Relaxed structures: TiSn3S7Se

One point defect at a time was put into TiSn3S7Se: S vacancy (site 2 of 3); S vacancy (site 3 of 3); S interstitial. The perfect cell has 24 atoms. Its lattice was held, and the atoms relaxed.

A neutral S vacancy (site 2 of 3) in TiSn3S7Se (R3m), 24-atom cell, relaxed in r2SCAN (VASP):
23
Lattice="-3.7251 6.4521 0 3.7251 6.4521 0 0 -4.3014 -11.6502" pbc="T T T"
Se 0.158 -0.483 -11.052
S 1.673 3.199 -11.073
S 0.049 6.252 -10.946
Sn -0.381 2.082 -9.664
Sn 1.908 5.132 -9.43
Sn -1.802 5.651 -9.206
S 1.508 1.28 -7.998
S -0.09 4.327 -8.025
S -1.959 0.781 -7.869
S 0.06 -2.044 -7.839
Ti -0.183 0.074 -6.591
S -2 5.494 -5.158
Se 0.037 8.6 -5.199
S -0.03 2.035 -5.103
S 1.903 5.397 -5.064
Sn 0.011 10.817 -3.676
Sn -1.856 7.522 -3.628
Sn 1.892 7.472 -3.623
S 0.03 0.026 -2.152
S -1.748 3.312 -2.224
S 2.11 3.144 -2.078
S 0.015 6.675 -2.038
Ti 0.4 8.83 -0.895

A neutral S vacancy (site 2 of 3) in TiSn3S7Se (R3m), 24-atom cell, relaxed in PBEsol (VASP):
23
Lattice="-3.701 6.4103 0 3.701 6.4103 0 0 -4.2735 -11.4686" pbc="T T T"
Se 0.17 -0.477 -10.938
S 1.672 3.155 -10.937
S 0.054 6.232 -10.785
Sn -0.339 2.049 -9.499
Sn 1.91 5.085 -9.29
Sn -1.784 5.612 -9.056
S -0.083 4.277 -7.865
S 1.526 1.289 -7.837
S 0.074 -2.037 -7.687
S -1.961 0.793 -7.749
Ti -0.182 0.09 -6.476
Se 0.036 8.54 -5.17
S -1.992 5.453 -5.12
S -0.036 2.041 -5.039
S 1.864 5.357 -5.02
Sn 1.863 7.419 -3.559
Sn -1.85 7.463 -3.57
Sn -0.006 10.741 -3.625
S -1.716 3.315 -2.178
S 0.008 0.014 -2.084
S 2.075 3.121 -2.01
S -0.006 6.626 -1.963
Ti 0.395 8.793 -0.884

A neutral S vacancy (site 3 of 3) in TiSn3S7Se (R3m), 24-atom cell, relaxed in r2SCAN (VASP):
23
Lattice="-3.7251 6.4521 0 3.7251 6.4521 0 0 -4.3014 -11.6502" pbc="T T T"
Se 0.344 -0.207 -11.047
S 1.789 3.265 -10.952
S -1.653 3.198 -10.908
S 0.114 6.273 -10.902
Sn 0.094 1.952 -9.659
Sn 2.07 5.394 -9.658
Sn -1.692 5.261 -9.032
S -1.819 1.053 -8.117
S -0.314 -1.981 -7.809
S 1.562 1.24 -7.81
Ti -0.249 0.14 -6.539
S -2.051 5.479 -5.274
Se -0.064 8.635 -5.213
S -0.117 2.072 -5.047
S 1.869 5.511 -5.046
Sn -1.885 7.48 -3.664
Sn 0.025 10.789 -3.663
Sn 1.835 7.539 -3.533
S 0.057 -0.037 -2.171
S -2.003 3.169 -2.104
S 1.935 3.179 -2.142
S -0.025 6.593 -2.106
Ti -0.169 8.692 -0.708

A neutral S interstitial in TiSn3S7Se (R3m), 24-atom cell, relaxed in r2SCAN (VASP):
25
Lattice="-3.7251 6.4521 0 3.7251 6.4521 0 0 -4.3014 -11.6502" pbc="T T T"
S 1.499 2.275 -11.242
S 2.504 4.017 -11.241
Se -0.154 0.089 -11.007
S -1.698 3.3 -10.942
S 0.019 6.273 -10.94
Sn -1.923 5.411 -9.536
Sn -0.196 2.157 -9.263
Sn 1.757 5.54 -9.26
S -0.023 -1.987 -7.964
S 1.709 1.014 -7.966
S -0.037 4.321 -7.976
S -1.854 1.07 -7.758
Ti 0.147 -0.084 -6.433
Se -0.063 8.639 -5.262
S 0.015 2.044 -5.152
S 1.963 5.418 -5.152
S -1.951 5.428 -5.109
Sn 1.829 7.547 -3.719
Sn -1.91 7.614 -3.583
Sn -0.098 10.752 -3.584
S -0.059 0.035 -2.226
S -1.977 3.219 -2.244
S -0.051 6.556 -2.243
S 2.05 3.119 -1.981
Ti 0.287 8.438 -0.657

A neutral S interstitial in TiSn3S7Se (R3m), 24-atom cell, relaxed in PBEsol (VASP):
25
Lattice="-3.701 6.4103 0 3.701 6.4103 0 0 -4.2735 -11.4686" pbc="T T T"
S 1.509 2.225 -11.075
S 2.528 3.992 -11.075
Se -0.174 0.101 -10.907
S -1.683 3.265 -10.816
S 0.032 6.235 -10.816
Sn -1.927 5.386 -9.416
Sn -0.21 2.156 -9.101
Sn 1.73 5.515 -9.101
S -0.032 -1.983 -7.833
S 1.701 1.019 -7.833
S -0.076 4.318 -7.812
S -1.857 1.073 -7.582
Ti 0.16 -0.092 -6.317
Se -0.067 8.585 -5.227
S 0.022 2.047 -5.1
S 1.939 5.368 -5.1
S -1.911 5.377 -5.04
Sn 1.811 7.501 -3.667
Sn -1.902 7.571 -3.518
Sn -0.107 10.682 -3.519
S -0.075 0.043 -2.155
S -1.948 3.211 -2.185
S -0.053 6.492 -2.184
S 2.047 3.091 -1.886
Ti 0.315 8.365 -0.638
